TiTaMo4 (P2/m)

TiTaMo4 was built from TiNbMo4 (P2/m; itself made from Mo by substitution) by replacing Nb by Ta.

Method
VASP relaxed the cell in r2SCAN, with PBE PAW potentials (Ti_sv, Mo_sv, Ta_pv), a 450 eV cutoff, Gaussian smearing of 0.1 eV. A copy was also relaxed with the machine-learned potential PET-MAD-S 1.6.

Computing times, on virtual CPUs of a shared server
Method | k-points | One run
r2SCAN (VASP) | 13×8×5 | not given
r2SCAN (GPAW) | 13×8×5 | 3.3 min on 8 CPUs
r2SCAN+rVV10 (VASP) | 13×8×5 | not given
PET-MAD-S 1.6 | n/a | under 1 s on 1 CPU
One run is the wall time to compute the 6-atom cell from scratch, at fixed geometry with those k-points, plus any analysis of its bands, orbitals and charges, which differs between methods.

The density of states is a broadened average over interpolated bands, and can be 20% or more from the value at the Fermi level itself.

Properties
Method | Formation energy (eV/atom) | Volume per atom (Å³) | Bulk modulus (GPa) | Density of states at E_F (states/eV per atom)
r2SCAN | −0.114 | 16.06 | n/a | 0.78
PET-MAD-S 1.6 | −0.140 | 16.09 | 183 | n/a

It has no band gap in r2SCAN, and the states at the Fermi level are mainly Mo d and Ti d.

Stability
At 0 K, PET-MAD-S 1.6 finds no imaginary vibration in a supercell of 48 atoms.

Structure
{"space_group": "P2/m (No. 10)", "abc_angstrom": [2.807, 4.454, 7.71], "angles": [90, 90.03, 90], "sites": [["Ti", "1d", 0.5, 0, 0], ["Ta", "1h", 0.5, 0.5, 0.5], ["Mo", "2m", 0.1551, 0, 0.331], ["Mo", "2n", 0.1505, 0.5, 0.8358]]}